Relaxed structures: ZrS3

Sheets with different numbers of (001) layers were taken from layered ZrS3, stacked as in the bulk. Each sheet stands free in vacuum, and its atoms and in-plane lattice relaxed.

ZrS3 (P21/m), relaxed in r2SCAN+D3(BJ)-ATM (our DFT code):
{"group": "P2_1/m", "cell": {"a": 5.146, "b": 3.637, "c": 9.041, "beta": 97.26}, "sites": [["S", "2e", 0.0257, 0.75, 0.8273], ["S", "2e", 0.2622, 0.25, 0.554], ["S", "2e", 0.3752, 0.25, 0.1697], ["Zr", "2e", 0.2159, 0.75, 0.3459]]}

A sheet of ZrS3 (P21/m), 1 layer, relaxed in HSE06+D3 (VASP):
8
Lattice="3.62 0 0 0 5.1315 0 0 0 19.0137" pbc="T T F"
S 2.715 0.276 6.565
S 2.715 3.359 6.565
Zr 0.905 4.383 8.127
S 0.905 1.818 9.027
S 2.715 4.383 9.987
Zr 2.715 1.818 10.887
S 0.905 0.793 12.449
S 0.905 2.842 12.449

A sheet of ZrS3 (P21/m), 1 layer, relaxed in rVV10 (VASP):
8
Lattice="3.6704 0 0 0 5.1929 0 0 0 19.0137" pbc="T T F"
S 2.753 0.291 6.513
S 2.753 3.388 6.513
Zr 0.918 4.436 8.102
S 0.918 1.839 9.021
S 2.753 4.436 9.993
Zr 2.753 1.839 10.911
S 0.918 0.792 12.5
S 0.918 2.887 12.5

A sheet of ZrS3 (P21/m), 1 layer, relaxed in r2SCAN+D3(BJ)-ATM (our DFT code):
8
Lattice="3.636 0 0 0 5.1534 0 0 0 19.0137" pbc="T T F"
S 2.727 0.283 6.556
S 2.727 3.368 6.556
Zr 0.909 4.402 8.125
S 0.909 1.825 9.023
S 2.727 4.402 9.991
Zr 2.727 1.825 10.889
S 0.909 0.791 12.458
S 0.909 2.859 12.458

A sheet of ZrS3 (P21/m), 2 layers, relaxed in HSE06+D3 (VASP):
16
Lattice="3.6199 0 0 0 5.1272 0 0 0 28.0021" pbc="T T F"
S 2.715 0.286 6.492
S 2.715 3.365 6.491
Zr 0.905 4.389 8.053
S 0.905 1.826 8.952
S 2.715 4.389 9.914
Zr 2.715 1.825 10.813
S 0.905 0.795 12.363
S 0.905 2.842 12.378
S 2.715 1.342 15.639
S 2.715 4.423 15.624
Zr 0.905 0.312 17.19
S 0.905 2.876 18.088
S 2.715 0.312 19.05
Zr 2.715 2.876 19.949
S 0.905 1.851 21.511
S 0.905 3.9 21.511

A sheet of ZrS3 (P21/m), 2 layers, relaxed in rVV10 (VASP):
16
Lattice="3.672 0 0 0 5.1889 0 0 0 28.0021" pbc="T T F"
S 2.754 0.296 6.508
S 2.754 3.389 6.507
Zr 0.918 4.436 8.096
S 0.918 1.843 9.013
S 2.754 4.435 9.987
Zr 2.754 1.842 10.904
S 0.918 0.777 12.469
S 0.918 2.871 12.512
S 2.754 1.386 15.533
S 2.754 4.481 15.491
Zr 0.918 0.321 17.098
S 0.918 2.916 18.015
S 2.754 0.32 18.989
Zr 2.754 2.915 19.906
S 0.918 1.867 21.494
S 0.918 3.962 21.495

A sheet of ZrS3 (P21/m), 2 layers, relaxed in r2SCAN+D3(BJ)-ATM (our DFT code):
16
Lattice="3.6367 0 0 0 5.1497 0 0 0 28.0021" pbc="T T F"
S 2.728 0.272 6.566
S 2.728 3.354 6.565
Zr 0.909 4.387 8.134
S 0.909 1.813 9.032
S 2.728 4.386 10.001
Zr 2.728 1.811 10.898
S 0.909 0.764 12.45
S 0.909 2.831 12.48
S 2.728 4.466 15.522
S 2.728 1.382 15.552
Zr 0.909 0.335 17.104
S 0.909 2.911 18.002
S 2.728 0.334 18.97
Zr 2.728 2.909 19.868
S 0.909 1.874 21.436
S 0.909 3.943 21.437
